Relaxed structures: Ge2Si

In Ge2Si, every Si atom was replaced by C or Sn. Each began in the structure of Ge2Si, and the atoms and the lattice relaxed within its symmetry.

Ge2Si (I-4m2), relaxed in r2SCAN (our DFT code):
{"group": "I-4m2", "cell": {"a": 3.951, "c": 16.758}, "sites": [["Ge", "2b", 0, 0, 0.5], ["Ge", "2d", 0, 0.5, 0.75], ["Ge", "4e", 0, 0, 0.1643], ["Si", "4f", 0, 0.5, 0.0824]]}

Ge2Si (I-4m2), relaxed in PBEsol (our DFT code):
{"group": "I-4m2", "cell": {"a": 3.949, "c": 16.744}, "sites": [["Ge", "2a", 0, 0, 0], ["Ge", "2c", 0, 0.5, 0.25], ["Ge", "4e", 0, 0, 0.3358], ["Si", "4f", 0, 0.5, 0.5823]]}

Ge2Si (I-4m2), relaxed in WC (GPAW):
{"group": "I-4m2", "cell": {"a": 3.959, "c": 16.787}, "sites": [["Ge", "2b", 0, 0, 0.5], ["Ge", "2d", 0, 0.5, 0.75], ["Ge", "4e", 0, 0, 0.1642], ["Si", "4f", 0, 0.5, 0.0823]]}

Ge2Si (I-4m2), relaxed in HSE06 (our DFT code):
{"group": "I-4m2", "cell": {"a": 3.956, "c": 16.782}, "sites": [["Ge", "2b", 0, 0, 0.5], ["Ge", "2d", 0, 0.5, 0.75], ["Ge", "4e", 0, 0, 0.1642], ["Si", "4f", 0, 0.5, 0.0823]]}

Ge2Si (I-4m2), relaxed in HSE12s (our DFT code):
{"group": "I-4m2", "cell": {"a": 3.953, "c": 16.766}, "sites": [["Ge", "2b", 0, 0, 0.5], ["Ge", "2d", 0, 0.5, 0.75], ["Ge", "4e", 0, 0, 0.1642], ["Si", "4f", 0, 0.5, 0.0823]]}

Ge2Si (I-4m2), relaxed in LDA (CP2K):
{"group": "I-4m2", "cell": {"a": 3.902, "c": 16.543}, "sites": [["Ge", "2b", 0, 0, 0.5], ["Ge", "2d", 0, 0.5, 0.75], ["Ge", "4e", 0, 0, 0.1646], ["Si", "4f", 0, 0.5, 0.0825]]}

Ge2C (I-4m2), relaxed in r2SCAN (our DFT code):
{"group": "I-4m2", "cell": {"a": 3.479, "c": 14.926}, "sites": [["C", "4f", 0, 0.5, 0.0718], ["Ge", "2b", 0, 0, 0.5], ["Ge", "2d", 0, 0.5, 0.75], ["Ge", "4e", 0, 0, 0.1458]]}

Ge2C (I-4m2), relaxed in PBEsol (our DFT code):
{"group": "I-4m2", "cell": {"a": 3.473, "c": 14.917}, "sites": [["C", "4f", 0, 0.5, 0.0715], ["Ge", "2b", 0, 0, 0.5], ["Ge", "2d", 0, 0.5, 0.75], ["Ge", "4e", 0, 0, 0.1451]]}

Ge2C (I-4m2), relaxed in WC (GPAW):
{"group": "I-4m2", "cell": {"a": 3.483, "c": 14.974}, "sites": [["C", "4f", 0, 0.5, 0.5715], ["Ge", "2a", 0, 0, 0], ["Ge", "2c", 0, 0.5, 0.25], ["Ge", "4e", 0, 0, 0.355]]}

Ge2C (I-4m2), relaxed in HSE06 (our DFT code):
{"group": "I-4m2", "cell": {"a": 3.471, "c": 14.932}, "sites": [["C", "4f", 0, 0.5, 0.0716], ["Ge", "2b", 0, 0, 0.5], ["Ge", "2d", 0, 0.5, 0.75], ["Ge", "4e", 0, 0, 0.1452]]}

Ge2Sn (I-4m2), relaxed in r2SCAN (our DFT code):
{"group": "I-4m2", "cell": {"a": 4.227, "c": 17.982}, "sites": [["Ge", "2a", 0, 0, 0], ["Ge", "2c", 0, 0.5, 0.25], ["Ge", "4e", 0, 0, 0.3259], ["Sn", "4f", 0, 0.5, 0.5868]]}

Ge2Sn (I-4m2), relaxed in PBEsol (our DFT code):
{"group": "I-4m2", "cell": {"a": 4.221, "c": 17.957}, "sites": [["Ge", "2b", 0, 0, 0.5], ["Ge", "2d", 0, 0.5, 0.75], ["Ge", "4e", 0, 0, 0.1742], ["Sn", "4f", 0, 0.5, 0.0869]]}

Ge2Sn (I-4m2), relaxed in WC (GPAW):
{"group": "I-4m2", "cell": {"a": 4.221, "c": 17.951}, "sites": [["Ge", "2b", 0, 0, 0.5], ["Ge", "2d", 0, 0.5, 0.75], ["Ge", "4e", 0, 0, 0.174], ["Sn", "4f", 0, 0.5, 0.0868]]}

Ge2Sn (I-4m2), relaxed in HSE06 (our DFT code):
{"group": "I-4m2", "cell": {"a": 4.228, "c": 17.988}, "sites": [["Ge", "2b", 0, 0, 0.5], ["Ge", "2d", 0, 0.5, 0.75], ["Ge", "4e", 0, 0, 0.1739], ["Sn", "4f", 0, 0.5, 0.0867]]}

Ge2Sn (I-4m2), relaxed in HSE12s (our DFT code):
{"group": "I-4m2", "cell": {"a": 4.224, "c": 17.969}, "sites": [["Ge", "2b", 0, 0, 0.5], ["Ge", "2d", 0, 0.5, 0.75], ["Ge", "4e", 0, 0, 0.1739], ["Sn", "4f", 0, 0.5, 0.0867]]}

Ge2Sn (I-4m2), relaxed in LDA (CP2K):
{"group": "I-4m2", "cell": {"a": 4.156, "c": 17.659}, "sites": [["Ge", "2b", 0, 0, 0.5], ["Ge", "2d", 0, 0.5, 0.75], ["Ge", "4e", 0, 0, 0.1738], ["Sn", "4f", 0, 0.5, 0.0868]]}
